Crystal record: Sr4SnTe5 (R-3m)

Sr4SnTe5 was modelled from Pb4SnTe5 (R-3m) by replacing Pb by Sr.

How was it computed?
r2SCAN: meta-GGA DFT, gave the structure
HSE06: hybrid DFT, relaxed for itself
PBEsol: plane-wave DFT, relaxed for itself

Computing times, on virtual CPUs of a shared AMD EPYC server
Method | k-points | One run
r2SCAN | 7×7×7 | 1.9 min on 2 CPUs
PBEsol | 7×7×7 | 1.8 min on 1 CPU
r2SCAN+rVV10 | 7×7×7 | 46 s on 2 CPUs
DD-RSH-CAM | 4×4×4 | 81 s on 4 CPUs
HSE06 | 7×7×7 | 56 s on 16 CPUs
One run is the wall time to compute the 10-atom cell from scratch, at fixed geometry with those k-points, plus any analysis of its bands, orbitals and charges, which differs between methods. One run of DD-RSH-CAM leaves out the run for its permittivity.

Spin-orbit coupling is left out of the properties listed below, though the crystal holds Te.

Where are the atoms?
The crystal is trigonal (R-3m). Its primitive cell in JSON:
{"lattice_angstrom": [[-2.3511, 4.0723, 0.0], [-4.7022, 0.0, 0.0], [2.3511, -1.3574, 19.2199]], "species": ["Sn", "Te", "Te", "Te", "Te", "Te", "Sr", "Sr", "Sr", "Sr"], "fractional": [[0.0, 0.0, 0.0], [0.5, 0.5, 0.5], [0.099, 0.099, 0.2971], [0.901, 0.901, 0.7029], [0.3021, 0.3021, 0.9064], [0.6979, 0.6979, 0.0936], [0.2005, 0.2005, 0.6014], [0.7995, 0.7995, 0.3986], [0.3986, 0.3986, 0.1958], [0.6014, 0.6014, 0.8042]]}

What is known of its stability?
At 0 K, r2SCAN finds no imaginary vibration at the zone centre.

What does the calculation predict?
Property | r2SCAN | HSE06 | PBEsol
Band gap (eV) | 1.77 | 1.98 | 1.38
Formation energy (eV/atom) | −1.665 | −1.597 | −1.430
Volume per atom (Å³) | 36.80 | 36.60 | 35.22
Bulk modulus (GPa) | n/a | n/a | 37

In r2SCAN the valence edge is mainly Te p; the conduction edge is mainly Sn p.